Crystal record: YPtNi (P-62m)

The starting structure is a calculated one from the Open Quantum Materials Database.

How was it computed?
The geometry is from r2SCAN (our DFT code, 500 eV cutoff) under symmetry constraints. Single-point runs followed with the hybrid HSE06 (our DFT code). Values from PBEsol (our DFT code) and the machine-learned potential PET-OMat-S follow a separate relaxation.

Computing times, on virtual CPUs of a shared AMD EPYC server
Method | k-points | One run
r2SCAN (our DFT code) | 6×6×9 | 80 s on 1 CPU
r2SCAN (VASP) | 6×6×9 | not given
PBEsol (our DFT code) | 6×6×9 | 48 s on 1 CPU
r2SCAN+rVV10 (our DFT code) | 6×6×9 | 56 s on 1 CPU
TM (VASP) | 6×6×9 | not given
HSE06 (our DFT code) | 6×6×9 | 2.4 min on 8 CPUs
PET-OMat-S | n/a | under 1 s on 1 CPU
One run is the wall time to compute the 9-atom cell from scratch, at fixed geometry with those k-points, plus any analysis of its bands, orbitals and charges, which differs between methods.

The properties listed below are for a state with no moment on Ni. HSE06 tends to make a metal's bands too wide and its moments too large, so a GGA is often nearer to measurement. The density of states is a broadened average over interpolated bands, and can be 20% or more from the value at the Fermi level itself.

Where are the atoms?
The crystal is hexagonal (P-62m). Its primitive cell in extended XYZ format, in Å:
9
Lattice="6.8335 0 0 -3.4167 5.918 0 0 0 3.8804" pbc="T T T"
Ni 0 0 0
Ni 3.417 1.973 1.94
Ni 0 3.945 1.94
Y -2.061 3.569 0
Y 4.121 0 0
Y 1.356 2.349 0
Pt -0.841 1.456 1.94
Pt 1.681 0 1.94
Pt 2.576 4.462 1.94

What does the calculation predict?
Property | Method and value
Formation energy (eV/atom) | r2SCAN gives −0.822, PBEsol gives −0.784, PET-OMat-S gives −0.806
Volume per atom (Å³) | r2SCAN gives 17.44, PBEsol gives 17.03, PET-OMat-S gives 17.71
Bulk modulus (GPa) | PBEsol gives 145, PET-OMat-S gives 128
Density of states at E_F (states/eV per atom) | r2SCAN gives 0.53, HSE06 gives 0.35, PBEsol gives 0.56
Shear modulus (GPa) | PBEsol gives 50, PET-OMat-S gives 43
Debye temperature from elasticity (K) | PBEsol gives 277, PET-OMat-S gives 259
Highest phonon at Γ (cm⁻¹) | PBEsol gives 276, PET-OMat-S gives 257

It has no band gap in r2SCAN. It has none in HSE06 either.

What is known of its stability?
At 0 K, PBEsol finds no imaginary vibration at the zone centre.